Relaxed structures: WSn3S4Se4

One point defect at a time was put into WSn3S4Se4: S vacancy (site 2 of 3); Se vacancy (site 3 of 3). The perfect cell has 24 atoms. Its lattice was held, and the atoms relaxed.

WSn3S4Se4 (Cm), relaxed in r2SCAN (VASP):
{"group": "Cm", "cell": {"a": 12.995, "b": 7.585, "c": 7.518, "beta": 124.63}, "sites": [["S", "2a", 0.3762, 0, 0.619], ["S", "2a", 0.392, 0, 0.1583], ["S", "4b", 0.1263, 0.2802, 0.1386], ["Se", "2a", 0.354, 0.5, 0.6259], ["Se", "2a", 0.3824, 0.5, 0.1282], ["Se", "4b", 0.1272, 0.2555, 0.6028], ["Sn", "2a", 0.1283, 0.5, 0.8662], ["Sn", "4b", 0.3777, 0.2563, 0.393], ["W", "2a", 0.1046, 0.5, 0.3336]]}

WSn3S4Se4 (Cm), relaxed in PBEsol (VASP):
{"group": "Cm", "cell": {"a": 12.895, "b": 7.517, "c": 7.448, "beta": 124.82}, "sites": [["S", "2a", 0.3757, 0, 0.6233], ["S", "2a", 0.39, 0, 0.1562], ["S", "4b", 0.1251, 0.2783, 0.137], ["Se", "2a", 0.3526, 0.5, 0.6314], ["Se", "2a", 0.3849, 0.5, 0.1257], ["Se", "4b", 0.1294, 0.2527, 0.6014], ["Sn", "2a", 0.1288, 0.5, 0.8651], ["Sn", "4b", 0.3779, 0.2574, 0.3947], ["W", "2a", 0.1034, 0.5, 0.332]]}

A neutral S vacancy (site 2 of 3) in WSn3S4Se4 (Cm), 24-atom cell, relaxed in r2SCAN (VASP) (doubtful: the result may have an error that comes from the set-up or the analysis):
23
Lattice="6.5744 -3.7926 0.0041 6.5744 3.7926 0.0041 -2.1842 3.7926 12.2266" pbc="T T T"
W 4.001 0 0.463
Se 3.437 1.747 2.17
Se 10.012 2.046 2.174
Se 6.622 3.793 2.214
Sn 2.244 0 3.868
Sn 5.498 -1.993 3.989
Sn 5.498 1.993 3.989
S 4.49 0 5.324
S 1.03 1.679 5.485
S 7.605 2.113 5.489
Se 4.405 3.793 5.537
W 6.659 3.793 6.925
Se 5.575 1.961 8.289
Se 2.278 3.793 8.323
S 8.649 3.793 8.252
Se 5.575 5.624 8.289
Sn 1.2 1.811 9.84
Sn 7.774 1.982 9.844
Sn 4.469 3.793 10.029
S 6.708 3.793 11.439
Se -0.148 3.793 11.462
S 3.144 2.155 11.668
S 3.144 5.431 11.668

A neutral S vacancy (site 2 of 3) in WSn3S4Se4 (Cm), 24-atom cell, relaxed in PBEsol (VASP) (doubtful: the result may have an error that comes from the set-up or the analysis):
23
Lattice="6.4969 -3.7585 0.0066 6.4969 3.7585 0.0066 -2.1537 3.7585 12.1345" pbc="T T T"
W 3.959 0 0.466
Se 3.387 1.752 2.139
Se 9.884 2.006 2.145
Se 6.535 3.758 2.152
Sn 2.216 0 3.843
Sn 5.425 -1.989 3.962
Sn 5.425 1.989 3.962
S 4.456 0 5.31
S 1.021 1.679 5.454
S 7.518 2.079 5.46
Se 4.319 3.758 5.537
W 6.582 3.758 6.893
Se 5.495 1.921 8.211
Se 2.28 3.758 8.208
S 8.575 3.758 8.168
Se 5.495 5.595 8.211
Sn 1.2 1.804 9.769
Sn 7.697 1.955 9.776
Sn 4.433 3.758 9.958
Se -0.172 3.758 11.391
S 6.642 3.758 11.385
S 3.133 2.121 11.602
S 3.133 5.396 11.602

A neutral Se vacancy (site 3 of 3) in WSn3S4Se4 (Cm), 24-atom cell, relaxed in r2SCAN (VASP):
23
Lattice="6.5744 -3.7926 0.0041 6.5744 3.7926 0.0041 -2.1842 3.7926 12.2266" pbc="T T T"
W 4.437 0 0.711
S 6.458 0 2.174
Se 3.347 1.846 2.212
Se 9.922 1.947 2.216
Se 6.573 3.793 2.202
Sn 5.549 -1.765 3.703
Sn 5.549 1.765 3.703
Sn 2.218 0 3.838
S 4.432 0 5.317
S 0.94 1.618 5.467
S 7.515 2.174 5.471
W 6.986 3.793 7.108
Se 5.555 2.036 8.15
Se 5.555 5.549 8.15
Se 2.144 3.793 8.287
S 8.748 3.793 8.424
Sn 4.349 3.793 9.873
Sn 1.034 1.941 10.036
Sn 7.608 1.851 10.04
S 6.523 3.793 11.4
S 3.155 2.105 11.588
S 3.155 5.48 11.588
Se 0.034 3.793 11.711

A neutral Se vacancy (site 3 of 3) in WSn3S4Se4 (Cm), 24-atom cell, relaxed in PBEsol (VASP):
23
Lattice="6.4969 -3.7585 0.0066 6.4969 3.7585 0.0066 -2.1537 3.7585 12.1345" pbc="T T T"
W 4.38 0 0.727
S 6.396 0 2.134
Se 6.531 3.758 2.125
Se 3.296 1.85 2.167
Se 9.792 1.909 2.174
Sn 5.49 -1.764 3.672
Sn 5.49 1.764 3.672
Sn 2.208 0 3.819
S 4.399 0 5.309
S 0.943 1.618 5.453
S 7.44 2.14 5.459
W 6.912 3.758 7.063
Se 5.469 2.004 8.074
Se 5.469 5.513 8.074
Se 2.106 3.758 8.193
S 8.674 3.758 8.379
Sn 4.292 3.758 9.815
Sn 7.514 1.828 9.969
Sn 1.017 1.93 9.962
S 6.45 3.758 11.35
S 3.132 2.073 11.511
S 3.132 5.444 11.511
Se -0.003 3.758 11.654
